Crystal record: KRb2InCl6 (R-3)

KRb2InCl6 was derived from K3InCl6 (R-3) by replacing 66.7% of the K by Cs in an ordered pattern, then replacing Cs by Rb.

How was it computed?
We optimised the atoms and lattice with plane-wave r2SCAN in our DFT code, keeping the symmetry. We then ran the hybrid HSE06 (our DFT code) on the result. For comparison we relaxed it with PBEsol (our DFT code) and the machine-learned potential PET-OMAD-S+D3(BJ).

Computing times, on virtual CPUs of a shared AMD EPYC server
Method | k-points | One run
r2SCAN (our DFT code) | 4×4×4 | 49 s on 1 CPU
PBEsol (our DFT code) | 4×4×4 | 31 s on 1 CPU
r2SCAN+D3(BJ) (GPAW) | 4×4×4 | not given
MGGAC (VASP) | 4×4×4 | not given
TPSSh (VASP) | 2×2×2 | not given
HSE06 (our DFT code) | 2×2×2 | 51 s on 1 CPU
PET-OMAD-S+D3(BJ) | n/a | under 1 s on 1 CPU
One run is the wall time to compute the 10-atom cell from scratch, at fixed geometry with those k-points, plus any analysis of its bands, orbitals and charges, which differs between methods.

Where are the atoms?
Trigonal, R-3 (No. 148, hexagonal axes), with a = 7.836 Å, c = 17.904 Å
Cl 18f (0.2667, 0.3754, 0.0854)
K 3a (0, 0, 0)
Rb 6c (0, 0, 0.2602)
In 3b (0, 0, 1/2)

Rb has 6 Cl at 3.32 to 3.52 Å; K has 6 Cl at 3.04 Å; In has 6 Cl at 2.53 Å.

What does the calculation predict?
Property | r2SCAN | HSE06 | PBEsol | PET-OMAD-S+D3(BJ)
Band gap (eV) | 4.41 | 5.19 | 3.75 | n/a
Formation energy (eV/atom) | −1.956 | n/a | −1.720 | −1.803
Volume per atom (Å³) | 31.74 | n/a | 31.24 | 29.40
Mean static permittivity | 6.6 | n/a | 6.9 | n/a
Bulk modulus (GPa) | n/a | n/a | 16 | n/a
Harmonic-mean electron mass (m_e) | 0.687 | n/a | 0.627 | n/a

In r2SCAN the gap is nearly direct; the valence edge is mainly Cl p; the conduction edge is mainly In s and Cl p.

What is known of its stability?
At 0 K, r2SCAN finds no imaginary vibration at the zone centre, though PET-OMAD-S+D3(BJ) finds almost no stiffness against one strain.